MgHgCu (Imma)

This crystal was modelled from MgAuCu (Imma; itself made from MgCu2 by substitution) by replacing Au by Hg.

Structure relaxed by LDA in the program VASP. Relaxed separately: the machine-learned potential PET-MAD-S 1.6.

Computing times, on virtual CPUs of a shared server
Method | k-points | One run
LDA (VASP) | 10×10×10 | 3.6 min on 2 CPUs
r2SCAN+D3(BJ) (VASP) | 10×10×10 | 8.4 min on 6 CPUs
PET-MAD-S 1.6 | n/a | under 1 s on 1 CPU
One run is the wall time to compute the 6-atom cell from scratch, at fixed geometry with those k-points, plus any analysis of its bands, orbitals and charges, which differs between methods.

A machine-learned potential finds that this structure, once disturbed, distorts and gains at least 47 meV per atom. The density of states is a broadened average over interpolated bands, and can be 20% or more from the value at the Fermi level itself.

Property | Method and value
Formation energy (eV/atom) | LDA gives −0.109, PET-MAD-S 1.6 gives −0.039
Volume per atom (Å³) | LDA gives 17.07, PET-MAD-S 1.6 gives 17.74
Bulk modulus (GPa) | PET-MAD-S 1.6 gives 80
Density of states at E_F (states/eV per atom) | LDA gives 0.31

It has no band gap in LDA.

At 0 K, PET-MAD-S 1.6 finds it unstable, with imaginary vibration at the zone centre (down to 47i cm⁻¹).

The crystal is orthorhombic (Imma). Its primitive cell in fractional coordinates:
a, b, c = 5.215, 5.215, 5.215 Å; α, β, γ = 114.22°, 121.96°, 93.46°
Mg 0.8884 0.6384 0.25
Mg 0.1116 0.3616 0.75
Cu 0.5 0 0.5
Cu 0 0 0
Hg 0.5 0 0
Hg 0.5 0.5 0.5